Relaxed structures: SbSeCl

Sheets with different numbers of (0001) layers were taken from layered SbSeCl, stacked as in the bulk. Indices refer to the conventional cell of the ordered crystal (P63mc). Each sheet stands free in vacuum, and its atoms and in-plane lattice relaxed.

SbSeCl (P63mc), relaxed in HSE06+D3 (VASP):
{"group": "P6_3mc", "cell": {"a": 3.975, "c": 12.58}, "sites": [["Cl", "2a", 0, 0, 0.3652], ["Sb", "2b", "1/3", "2/3", 0.0007], ["Se", "2b", "1/3", "2/3", 0.6223]]}

A sheet of SbSeCl (P63mc), 1 layer, relaxed in HSE06+D3 (VASP):
3
Lattice="3.9787 0 0 -1.9894 3.4457 0 0 0 16.3386" pbc="T T F"
Se 0 2.297 6.549
Sb 1.989 1.149 8.09
Cl 0 0 9.762

A sheet of SbSeCl (P63mc), 1 layer, relaxed in rVV10 (our DFT code):
3
Lattice="4.0459 0 0 -2.023 3.5039 0 0 0 16.3386" pbc="T T F"
Se 0 2.336 6.503
Sb 2.023 1.168 8.089
Cl 0 0 9.809

A sheet of SbSeCl (P63mc), 1 layer, relaxed in r2SCAN+D3(BJ) (our DFT code):
3
Lattice="3.9841 0 0 -1.992 3.4503 0 0 0 16.3386" pbc="T T F"
Se 0 2.3 6.532
Sb 1.992 1.15 8.085
Cl 0 0 9.785

A sheet of SbSeCl (P63mc), 1 layer, relaxed in LDA (GPAW):
3
Lattice="3.9173 0 0 -1.9586 3.3924 0 0 0 16.3386" pbc="T T F"
Se 0 2.262 6.542
Sb 1.959 1.131 8.097
Cl 0 0 9.763

A sheet of SbSeCl (P63mc), 2 layers, relaxed in HSE06+D3 (VASP):
6
Lattice="3.9803 0 0 -1.9902 3.4471 0 0 0 22.3718" pbc="T T F"
Se 0 2.298 6.382
Sb 1.99 1.149 7.921
Cl 0 0 9.587
Se 1.99 1.149 12.756
Sb 0 2.298 14.293
Cl 0 0 15.964

A sheet of SbSeCl (P63mc), 2 layers, relaxed in rVV10 (our DFT code):
6
Lattice="4.0558 0 0 -2.0279 3.5124 0 0 0 22.3718" pbc="T T F"
Se 0 2.342 6.483
Sb 2.028 1.171 8.06
Cl 0 0 9.78
Se 2.028 1.171 12.567
Sb 0 2.342 14.147
Cl 0 0 15.865

A sheet of SbSeCl (P63mc), 2 layers, relaxed in r2SCAN+D3(BJ) (our DFT code):
6
Lattice="3.9872 0 0 -1.9936 3.453 0 0 0 22.3718" pbc="T T F"
Se 0 2.302 6.464
Sb 1.994 1.151 8.013
Cl 0 0 9.707
Se 1.994 1.151 12.641
Sb 0 2.302 14.189
Cl 0 0 15.888

A sheet of SbSeCl (P63mc), 2 layers, relaxed in LDA (GPAW):
6
Lattice="3.9262 0 0 -1.9631 3.4002 0 0 0 22.3718" pbc="T T F"
Se 0 2.267 6.609
Sb 1.963 1.133 8.156
Cl 0 0 9.828
Se 1.963 1.133 12.513
Sb 0 2.267 14.067
Cl 0 0 15.73

A sheet of SbSeCl (P63mc), 3 layers, relaxed in HSE06+D3 (VASP):
9
Lattice="3.9808 0 0 -1.9904 3.4474 0 0 0 28.405" pbc="T T F"
Se 0 2.298 6.217
Sb 1.99 1.149 7.756
Cl 0 0 9.422
Se 1.99 1.149 12.588
Sb 0 2.298 14.123
Cl 0 0 15.789
Se 0 2.298 18.954
Sb 1.99 1.149 20.491
Cl 0 0 22.162

A sheet of SbSeCl (P63mc), 3 layers, relaxed in rVV10 (our DFT code):
9
Lattice="4.0565 0 0 -2.0282 3.513 0 0 0 28.405" pbc="T T F"
Se 0 2.342 6.453
Sb 2.028 1.171 8.029
Cl 0 0 9.752
Se 2.028 1.171 12.544
Sb 0 2.342 14.121
Cl 0 0 15.846
Se 0 2.342 18.627
Sb 2.028 1.171 20.206
Cl 0 0 21.926

A sheet of SbSeCl (P63mc), 3 layers, relaxed in r2SCAN+D3(BJ) (our DFT code):
9
Lattice="3.9886 0 0 -1.9943 3.4542 0 0 0 28.405" pbc="T T F"
Se 0 2.303 6.407
Sb 1.994 1.151 7.954
Cl 0 0 9.648
Se 1.994 1.151 12.572
Sb 0 2.303 14.116
Cl 0 0 15.811
Se 0 2.303 18.734
Sb 1.994 1.151 20.282
Cl 0 0 21.98

A sheet of SbSeCl (P63mc), 3 layers, relaxed in LDA (GPAW):
9
Lattice="3.9289 0 0 -1.9645 3.4026 0 0 0 28.405" pbc="T T F"
Se 0 2.268 6.676
Sb 1.964 1.134 8.221
Cl 0 0 9.893
Se 1.964 1.134 12.575
Sb 0 2.268 14.125
Cl 0 0 15.801
Se 0 2.268 18.481
Sb 1.964 1.134 20.034
Cl 0 0 21.697
